Tetragonal CaLiSb from first principles

CaLiSb was modelled from CaMgBi (I4/mmm) by replacing Mg by Li, then replacing Bi by Sb.

How was it computed?
We optimised the atoms and lattice with plane-wave r2SCAN in our DFT code, keeping the symmetry. For comparison we relaxed it with PBEsol (our DFT code), the machine-learned potential PET-OMAD-S and OFR2 (VASP).

Computing times, on virtual CPUs of a shared AMD EPYC server
Method | k-points | One run
r2SCAN (our DFT code) | 8×8×8 | 51 s on 1 CPU
PBEsol (our DFT code) | 8×8×8 | 31 s on 1 CPU
r2SCAN+SOC (VASP) | 8×8×8 | not given
OFR2 (VASP) | 8×8×8 | not given
HSE06 (our DFT code) | 7×7×7 | 36 s on 6 CPUs
PET-OMAD-S | n/a | under 1 s on 1 CPU
One run is the wall time to compute the 6-atom cell from scratch, at fixed geometry with those k-points, plus any analysis of its bands, orbitals and charges, which differs between methods.

OFR2 is an orbital-free form of r2SCAN, made for metals, which takes the density's Laplacian in place of the kinetic energy density. The density of states is a broadened average over interpolated bands, and can be 20% or more from the value at the Fermi level itself.

Where are the atoms?
The crystal is tetragonal, I4/mmm (No. 139), with a = 4.418 Å, c = 16.215 Å. Its sites are Li 4c (0, 1/2, 0); Ca 4e (0, 0, 0.1745); Sb 4e (0, 0, 0.3758).

What does the calculation predict?
Property | r2SCAN | PBEsol | PET-OMAD-S | OFR2
Formation energy (eV/atom) | −0.937 | −0.816 | −0.820 | −0.862
Volume per atom (Å³) | 26.38 | 25.36 | 25.16 | 25.60
Bulk modulus (GPa) | n/a | 37 | 35 | n/a
Density of states at E_F (states/eV per atom) | 0.15 | 0.28 | n/a | 0.22
Shear modulus (GPa) | n/a | 22 | 22 | n/a
Debye temperature from elasticity (K) | n/a | 273 | 272 | n/a
Highest phonon at Γ (cm⁻¹) | 307 | 310 | 308 | n/a

It has no band gap in r2SCAN, and the states at the Fermi level are mainly Sb p.

What has been measured?
A sample of this composition has been made, with a cell that fits Pnma (quoted by Freccero et al., 2023).

What is known of its stability?
At 0 K, r2SCAN finds no imaginary vibration at the zone centre.